Relaxed structures: CaNi4PbSi2

In CaNi4PbSi2, every Ca atom was replaced by Mg or Ba. Each began in the structure of CaNi4PbSi2, and the atoms and the lattice relaxed within its symmetry.

BaNi4PbSi2 (P-6m2), held on the lattice of CaNi4PbSi2, relaxed in PBEsol (Quantum ESPRESSO):
{"group": "P-6m2", "cell": {"a": 3.896, "c": 9.416}, "sites": [["Ba", "1a", 0, 0, 0], ["Ni", "2g", 0, 0, 0.3448], ["Ni", "2h", "1/3", "2/3", 0.2311], ["Pb", "1d", "1/3", "2/3", 0.5], ["Si", "2i", "2/3", "1/3", 0.2585]]}
